Relaxed structures: LuVHg

Biaxial strain was applied to LuVHg in the (010) plane. Positive strain is tensile. Indices refer to the conventional cell of the ordered crystal (Fmm2). On the tetragonal axes of the simpler crystal in which Lu and V aren't told apart, (010) is of the type {110}. The atoms and the rest of the lattice relaxed, so that the only stress is the imposed one.

LuVHg (Fmm2), -1% biaxial strain in the (010) plane, spin-polarized, relaxed in PBEsol (VASP):
{"group": "Fmm2", "cell": {"a": 4.918, "b": 5.002, "c": 9.729}, "sites": [["Hg", "4a", 0, 0, 0.9907], ["Lu", "4a", 0, 0, 0.6711], ["V", "4a", 0, 0, 0.3382]]}

LuVHg (Fmm2), -2% biaxial strain in the (010) plane, spin-polarized, relaxed in PBEsol (VASP):
{"group": "Fmm2", "cell": {"a": 4.868, "b": 5.027, "c": 9.631}, "sites": [["Hg", "4a", 0, 0, 0.9911], ["Lu", "4a", 0, 0, 0.671], ["V", "4a", 0, 0, 0.3379]]}

LuVHg (Fmm2), -3% biaxial strain in the (010) plane, spin-polarized, relaxed in PBEsol (VASP):
{"group": "Fmm2", "cell": {"a": 4.819, "b": 5.052, "c": 9.532}, "sites": [["Hg", "4a", 0, 0, 0.9916], ["Lu", "4a", 0, 0, 0.6708], ["V", "4a", 0, 0, 0.3376]]}

LuVHg (Fmm2), -3% biaxial strain in the (010) plane, other dimensions held, spin-polarized, relaxed in PBEsol (VASP):
{"group": "Fmm2", "cell": {"a": 4.819, "b": 4.978, "c": 9.532}, "sites": [["Hg", "4a", 0, 0, 0.9914], ["Lu", "4a", 0, 0, 0.671], ["V", "4a", 0, 0, 0.3376]]}
